Crystal record: Pd8Sn2Bi (C2/m)

Pd8Sn2Bi was built from Pd8Si2Bi (C2/m) by replacing Si by Sn.

r2SCAN: meta-GGA DFT (our DFT code), gave the structure
HSE06: hybrid DFT (our DFT code), at the r2SCAN geometry
PBEsol: plane-wave DFT (our DFT code), relaxed for itself
SevenNet-0: machine-learned potential, relaxed for itself

Computing times, on virtual CPUs of a shared AMD EPYC server
Method | k-points | One run
r2SCAN (our DFT code) | 8×5×8 | 2.5 min on 2 CPUs
r2SCAN (VASP) | 8×5×8 | not given
PBEsol (our DFT code) | 8×5×8 | 2 min on 1 CPU
r2SCAN+SOC (our DFT code) | 8×5×8 | 2.5 min on 6 CPUs
HSE06 (our DFT code) | 8×5×8 | 2.3 min on 16 CPUs
SevenNet-0 | n/a | under 1 s on 1 CPU
One run is the wall time to compute the 11-atom cell from scratch, at fixed geometry with those k-points, plus any analysis of its bands, orbitals and charges, which differs between methods.

HSE06 tends to make a metal's bands too wide and its moments too large, so a GGA is often nearer to measurement. The density of states is a broadened average over interpolated bands, and can be 20% or more from the value at the Fermi level itself.

Formation energy (eV/atom): r2SCAN gives −0.392, PBEsol gives −0.410, SevenNet-0 gives −0.407
Volume per atom (Å³): r2SCAN gives 16.98, PBEsol gives 16.53, SevenNet-0 gives 17.43
Bulk modulus (GPa): SevenNet-0 gives 118
Density of states within 0.4 eV of E_F (states/eV per atom): r2SCAN gives 0.42, HSE06 gives 0.34, PBEsol gives 0.47

It has no band gap in r2SCAN. It has none in HSE06 either.

At 0 K, SevenNet-0 finds no imaginary vibration in a supercell of 44 atoms.

The crystal is monoclinic (C2/m). Its primitive cell in POSCAR format:
Pd8Sn2Bi
1.0
0 4.1158 0
-2.16 0 6.101
7.3749 -2.0579 0.1851
Sn Pd Bi
2 8 1
Direct
0.2962 0.33 0.5924
0.7038 0.67 0.4076
0.0928 0.4662 0.1855
0.9072 0.5338 0.8145
0.1751 0.9282 0.3502
0.8249 0.0718 0.6498
0.3351 0.7615 0.6703
0.6649 0.2385 0.3297
0.4672 0.2674 0.9344
0.5328 0.7326 0.0656
0 0 0